Relaxed structures: Nb3CrAl2C2

In Nb3CrAl2C2, every Cr atom was replaced by Mo or W. Each began in the structure of Nb3CrAl2C2, and the atoms and the lattice relaxed within its symmetry.

Nb3CrAl2C2 (P3m1), relaxed in HSE12s (our DFT code):
{"group": "P3m1", "cell": {"a": 3.044, "c": 13.365}, "sites": [["Al", "1a", 0, 0, 0.6882], ["Al", "1b", "1/3", "2/3", 0.166], ["C", "1c", "2/3", "1/3", 0.4272], ["C", "1c", "2/3", "1/3", 0.9017], ["Cr", "1b", "1/3", "2/3", 0.834], ["Nb", "1a", 0, 0, 0.3342], ["Nb", "1a", 0, 0, 0.9978], ["Nb", "1b", "1/3", "2/3", 0.5203]]}

Nb3CrAl2C2 (P3m1), relaxed in vdW-DF-cx (SIESTA):
{"group": "P3m1", "cell": {"a": 3.05, "c": 13.554}, "sites": [["Al", "1a", 0, 0, 0.6865], ["Al", "1b", "1/3", "2/3", 0.1664], ["C", "1c", "2/3", "1/3", 0.4261], ["C", "1c", "2/3", "1/3", 0.904], ["Cr", "1b", "1/3", "2/3", 0.8352], ["Nb", "1a", 0, 0, 0.3331], ["Nb", "1a", 0, 0, 0.9991], ["Nb", "1b", "1/3", "2/3", 0.519]]}

Nb3MoAl2C2 (P3m1), relaxed in PBEsol (our DFT code):
{"group": "P3m1", "cell": {"a": 3.074, "c": 13.681}, "sites": [["Al", "1a", 0, 0, 0.6772], ["Al", "1b", "1/3", "2/3", 0.1693], ["C", "1c", "2/3", "1/3", 0.4231], ["C", "1c", "2/3", "1/3", 0.9151], ["Mo", "1b", "1/3", "2/3", 0.8324], ["Nb", "1a", 0, 0, 0.0061], ["Nb", "1a", 0, 0, 0.3325], ["Nb", "1b", "1/3", "2/3", 0.5136]]}

Nb3MoAl2C2 (P3m1), relaxed in HSE06 (our DFT code):
{"group": "P3m1", "cell": {"a": 3.083, "c": 13.647}, "sites": [["Al", "1a", 0, 0, 0.6778], ["Al", "1b", "1/3", "2/3", 0.1691], ["C", "1c", "2/3", "1/3", 0.4232], ["C", "1c", "2/3", "1/3", 0.9147], ["Mo", "1b", "1/3", "2/3", 0.8328], ["Nb", "1a", 0, 0, 0.0054], ["Nb", "1a", 0, 0, 0.3328], ["Nb", "1b", "1/3", "2/3", 0.5135]]}

Nb3MoAl2C2 (P3m1), relaxed in HSE12s (our DFT code):
{"group": "P3m1", "cell": {"a": 3.077, "c": 13.64}, "sites": [["Al", "1a", 0, 0, 0.678], ["Al", "1b", "1/3", "2/3", 0.1691], ["C", "1c", "2/3", "1/3", 0.4232], ["C", "1c", "2/3", "1/3", 0.9146], ["Mo", "1b", "1/3", "2/3", 0.833], ["Nb", "1a", 0, 0, 0.0051], ["Nb", "1a", 0, 0, 0.333], ["Nb", "1b", "1/3", "2/3", 0.5134]]}

Nb3MoAl2C2 (P3m1), relaxed in vdW-DF-cx (SIESTA):
{"group": "P3m1", "cell": {"a": 3.085, "c": 13.758}, "sites": [["Al", "1a", 0, 0, 0.677], ["Al", "1b", "1/3", "2/3", 0.1693], ["C", "1c", "2/3", "1/3", 0.423], ["C", "1c", "2/3", "1/3", 0.9154], ["Mo", "1b", "1/3", "2/3", 0.8323], ["Nb", "1a", 0, 0, 0.0062], ["Nb", "1a", 0, 0, 0.3326], ["Nb", "1b", "1/3", "2/3", 0.5135]]}

Nb3WAl2C2 (P3m1), relaxed in r2SCAN (our DFT code):
{"group": "P3m1", "cell": {"a": 3.083, "c": 13.787}, "sites": [["Al", "1a", 0, 0, 0.6769], ["Al", "1b", "1/3", "2/3", 0.1694], ["C", "1c", "2/3", "1/3", 0.4232], ["C", "1c", "2/3", "1/3", 0.9149], ["Nb", "1a", 0, 0, 0.0067], ["Nb", "1a", 0, 0, 0.3319], ["Nb", "1b", "1/3", "2/3", 0.5145], ["W", "1b", "1/3", "2/3", 0.8317]]}

Nb3WAl2C2 (P3m1), relaxed in HSE06 (our DFT code):
{"group": "P3m1", "cell": {"a": 3.08, "c": 13.676}, "sites": [["Al", "1a", 0, 0, 0.6767], ["Al", "1b", "1/3", "2/3", 0.1696], ["C", "1c", "2/3", "1/3", 0.423], ["C", "1c", "2/3", "1/3", 0.9154], ["Nb", "1a", 0, 0, 0.0061], ["Nb", "1a", 0, 0, 0.3329], ["Nb", "1b", "1/3", "2/3", 0.5132], ["W", "1b", "1/3", "2/3", 0.8324]]}

Nb3WAl2C2 (P3m1), relaxed in HSE12s (our DFT code):
{"group": "P3m1", "cell": {"a": 3.075, "c": 13.673}, "sites": [["Al", "1a", 0, 0, 0.6768], ["Al", "1b", "1/3", "2/3", 0.1695], ["C", "1c", "2/3", "1/3", 0.423], ["C", "1c", "2/3", "1/3", 0.9154], ["Nb", "1a", 0, 0, 0.0058], ["Nb", "1a", 0, 0, 0.3331], ["Nb", "1b", "1/3", "2/3", 0.5131], ["W", "1b", "1/3", "2/3", 0.8326]]}

Nb3WAl2C2 (P3m1), relaxed in vdW-DF-cx (SIESTA):
{"group": "P3m1", "cell": {"a": 3.081, "c": 13.79}, "sites": [["Al", "1a", 0, 0, 0.6761], ["Al", "1b", "1/3", "2/3", 0.1698], ["C", "1c", "2/3", "1/3", 0.423], ["C", "1c", "2/3", "1/3", 0.9157], ["Nb", "1a", 0, 0, 0.0069], ["Nb", "1a", 0, 0, 0.3327], ["Nb", "1b", "1/3", "2/3", 0.5135], ["W", "1b", "1/3", "2/3", 0.8318]]}
